Relaxed structures: Fe2Co3Ge

One point defect at a time was put into Fe2Co3Ge: Co-on-Fe antisite; Co vacancy (next to 5 Fe and 3 Ge); Ge vacancy. The perfect cell has 36 atoms. Its lattice was held, and the atoms relaxed.

Fe2Co3Ge (P-3m1), spin-polarized, relaxed in r2SCAN:
{"group": "P-3m1", "cell": {"a": 4.028, "c": 4.952}, "sites": [["Co", "1a", 0, 0, 0], ["Co", "2d", "1/3", "2/3", 0.3271], ["Fe", "2d", "1/3", "2/3", 0.8312], ["Ge", "1b", 0, 0, 0.5]]}

A neutral Co-on-Fe antisite in Fe2Co3Ge (P-3m1), 36-atom cell, spin-polarized, relaxed in r2SCAN (doubtful: the result may have an error that comes from the set-up or the analysis):
{"group": "P31m", "cell": {"a": 6.976, "c": 9.904}, "sites": [["Co", "1a", 0, 0, 0.1701], ["Co", "1a", 0, 0, 0.6642], ["Co", "1a", 0, 0, 0.9234], ["Co", "2b", "1/3", "2/3", 0.163], ["Co", "2b", "1/3", "2/3", 0.6629], ["Co", "3c", 0, 0.3339, 0.4999], ["Co", "3c", 0, 0.3382, 0], ["Co", "3c", 0, 0.6655, 0.8348], ["Co", "3c", 0, 0.6669, 0.3362], ["Fe", "1a", 0, 0, 0.4173], ["Fe", "2b", "1/3", "2/3", 0.415], ["Fe", "2b", "1/3", "2/3", 0.9153], ["Fe", "3c", 0, 0.6671, 0.5846], ["Fe", "3c", 0, 0.6728, 0.0814], ["Ge", "3c", 0, 0.3307, 0.7512], ["Ge", "3c", 0, 0.3347, 0.2494]]}

A neutral Co-on-Fe antisite in Fe2Co3Ge (P-3m1), 36-atom cell, spin-polarized, relaxed in PBEsol (doubtful: the result may have an error that comes from the set-up or the analysis):
{"group": "P31m", "cell": {"a": 6.881, "c": 9.807}, "sites": [["Co", "1a", 0, 0, 0.1782], ["Co", "1a", 0, 0, 0.6705], ["Co", "1a", 0, 0, 0.9345], ["Co", "2b", "1/3", "2/3", 0.1633], ["Co", "2b", "1/3", "2/3", 0.6655], ["Co", "3c", 0, 0.3343, 0.4997], ["Co", "3c", 0, 0.3429, 0.9983], ["Co", "3c", 0, 0.6671, 0.8324], ["Co", "3c", 0, 0.6678, 0.333], ["Fe", "1a", 0, 0, 0.4251], ["Fe", "2b", "1/3", "2/3", 0.4182], ["Fe", "2b", "1/3", "2/3", 0.9164], ["Fe", "3c", 0, 0.6672, 0.5802], ["Fe", "3c", 0, 0.6783, 0.079], ["Ge", "3c", 0, 0.3321, 0.7502], ["Ge", "3c", 0, 0.3367, 0.2488]]}

A neutral Co vacancy (next to 5 Fe and 3 Ge) in Fe2Co3Ge (P-3m1), 36-atom cell, spin-polarized, relaxed in r2SCAN:
{"group": "P31m", "cell": {"a": 6.976, "c": 9.904}, "sites": [["Co", "1a", 0, 0, 0.1611], ["Co", "2b", "1/3", "2/3", 0.1637], ["Co", "2b", "1/3", "2/3", 0.664], ["Co", "3c", 0, 0.3316, 0.9992], ["Co", "3c", 0, 0.3368, 0.4994], ["Co", "3c", 0, 0.6605, 0.8374], ["Co", "3c", 0, 0.6675, 0.3371], ["Fe", "1a", 0, 0, 0.4207], ["Fe", "1a", 0, 0, 0.9068], ["Fe", "2b", "1/3", "2/3", 0.4165], ["Fe", "2b", "1/3", "2/3", 0.9155], ["Fe", "3c", 0, 0.6664, 0.0844], ["Fe", "3c", 0, 0.6774, 0.5877], ["Ge", "3c", 0, 0.322, 0.7468], ["Ge", "3c", 0, 0.3328, 0.2498]]}

A neutral Co vacancy (next to 5 Fe and 3 Ge) in Fe2Co3Ge (P-3m1), 36-atom cell, spin-polarized, relaxed in PBEsol:
{"group": "P31m", "cell": {"a": 6.881, "c": 9.807}, "sites": [["Co", "1a", 0, 0, 0.1645], ["Co", "2b", "1/3", "2/3", 0.1661], ["Co", "2b", "1/3", "2/3", 0.6664], ["Co", "3c", 0, 0.3317, 0.999], ["Co", "3c", 0, 0.3456, 0.4987], ["Co", "3c", 0, 0.6583, 0.8344], ["Co", "3c", 0, 0.6699, 0.3346], ["Fe", "1a", 0, 0, 0.4375], ["Fe", "1a", 0, 0, 0.9102], ["Fe", "2b", "1/3", "2/3", 0.4189], ["Fe", "2b", "1/3", "2/3", 0.9181], ["Fe", "3c", 0, 0.6665, 0.0812], ["Fe", "3c", 0, 0.683, 0.5839], ["Ge", "3c", 0, 0.3176, 0.745], ["Ge", "3c", 0, 0.3326, 0.2504]]}

A neutral Ge vacancy in Fe2Co3Ge (P-3m1), 36-atom cell, spin-polarized, relaxed in r2SCAN:
{"group": "P-31m", "cell": {"a": 6.976, "c": 9.904}, "sites": [["Co", "2e", 0, 0, 0.252], ["Co", "4h", "1/3", "2/3", 0.2495], ["Co", "6k", 0, 0.3294, 0.5859], ["Co", "6k", 0, 0.3338, 0.0863], ["Fe", "6k", 0, 0.3311, 0.3376], ["Fe", "6k", 0, 0.3317, 0.8321], ["Ge", "1a", 0, 0, 0], ["Ge", "2c", "1/3", "2/3", 0], ["Ge", "2d", "1/3", "2/3", 0.5]]}

A neutral Ge vacancy in Fe2Co3Ge (P-3m1), 36-atom cell, spin-polarized, relaxed in PBEsol:
{"group": "P-31m", "cell": {"a": 6.881, "c": 9.807}, "sites": [["Co", "2e", 0, 0, 0.2541], ["Co", "4h", "1/3", "2/3", 0.2494], ["Co", "6k", 0, 0.3265, 0.5833], ["Co", "6k", 0, 0.3344, 0.085], ["Fe", "6k", 0, 0.3303, 0.8297], ["Fe", "6k", 0, 0.332, 0.3361], ["Ge", "1a", 0, 0, 0], ["Ge", "2c", "1/3", "2/3", 0], ["Ge", "2d", "1/3", "2/3", 0.5]]}
